Relaxed structures: Si6CSn4Ge

Hydrostatic pressure was applied to Si6CSn4Ge. The atoms and the lattice relaxed at each pressure.

Si6CSn4Ge (P1), at 2 GPa, relaxed in r2SCAN:
12
Lattice="0.0001 -5.5867 0.0003 1.9584 2.7889 5.926 -7.9552 -0.0007 -0.0124" pbc="T T T"
C -4.034 -3.243 0.034
Sn -0.006 -3.225 0.007
Si -5.62 -2.054 0.025
Si -2.392 -2.148 0.077
Si -4.013 -4.372 1.626
Ge -5.785 -0.473 1.86
Si 0.093 0.729 1.905
Sn -2.129 -0.469 1.982
Si -5.956 -1.848 3.85
Sn -3.88 -3.257 3.95
Sn -0.14 -3.28 3.997
Si -2.058 -1.521 4.324

Si6CSn4Ge (P1), at 2 GPa, relaxed in PBEsol:
12
Lattice="0 -5.5698 0.0009 1.9424 2.7799 5.8963 -7.9212 -0.0009 -0.002" pbc="T T T"
C -4.022 -3.235 0.039
Sn -0.011 -3.198 0.011
Si -5.588 -2.055 0.032
Si -2.398 -2.147 0.081
Si -4.002 -4.346 1.623
Ge -5.746 -0.477 1.86
Si 0.095 0.716 1.889
Sn -2.132 -0.466 1.974
Si -5.936 -1.846 3.845
Sn -3.856 -3.25 3.941
Sn -0.153 -3.278 3.975
Si -2.049 -1.505 4.31

Si6CSn4Ge (P1), at 4 GPa, relaxed in r2SCAN:
12
Lattice="0.0005 -5.5451 0.0007 1.9443 2.7676 5.8819 -7.8969 -0.0002 -0.0129" pbc="T T T"
C -4.007 -3.219 0.033
Sn -0.007 -3.192 0.009
Si -5.579 -2.039 0.027
Si -2.377 -2.132 0.075
Si -3.983 -4.338 1.615
Ge -5.736 -0.469 1.847
Si 0.097 0.719 1.889
Sn -2.113 -0.466 1.967
Si -5.914 -1.833 3.821
Sn -3.851 -3.236 3.923
Sn -0.141 -3.257 3.964
Si -2.043 -1.51 4.291

Si6CSn4Ge (P1), at 4 GPa, relaxed in PBEsol:
12
Lattice="0.0007 -5.5257 0.0017 1.9283 2.7568 5.8503 -7.8657 0.0001 -0.0018" pbc="T T T"
C -3.995 -3.212 0.039
Sn -0.013 -3.157 0.016
Si -5.548 -2.039 0.034
Si -2.385 -2.129 0.08
Si -3.975 -4.309 1.615
Ge -5.696 -0.477 1.849
Si 0.102 0.703 1.866
Sn -2.117 -0.46 1.957
Si -5.9 -1.83 3.822
Sn -0.154 -3.259 3.937
Sn -3.831 -3.224 3.916
Si -2.032 -1.495 4.273

Si6CSn4Ge (P1), at 6 GPa, relaxed in r2SCAN:
12
Lattice="0.0009 -5.507 0.0012 1.9314 2.748 5.8416 -7.8453 0.0003 -0.0128" pbc="T T T"
C -3.983 -3.198 0.033
Sn -0.01 -3.161 0.012
Si -5.543 -2.025 0.029
Si -2.365 -2.118 0.073
Si -3.956 -4.306 1.606
Ge -5.691 -0.467 1.837
Si 0.102 0.71 1.872
Sn -2.099 -0.463 1.952
Si -5.877 -1.82 3.798
Sn -3.827 -3.216 3.899
Sn -0.142 -3.238 3.932
Si -2.029 -1.5 4.26

Si6CSn4Ge (P1), at 6 GPa, relaxed in PBEsol:
12
Lattice="0.0014 -5.485 0.0026 1.9156 2.7353 5.8075 -7.8166 0.0011 -0.0014" pbc="T T T"
C -3.972 -3.192 0.038
Sn -0.016 -3.117 0.021
Si -5.511 -2.025 0.035
Si -2.376 -2.113 0.08
Si -3.951 -4.274 1.608
Ge -5.65 -0.478 1.84
Si 0.11 0.689 1.842
Sn -2.103 -0.452 1.942
Si -5.869 -1.815 3.802
Sn -3.811 -3.199 3.892
Sn -0.155 -3.244 3.901
Si -2.016 -1.486 4.238
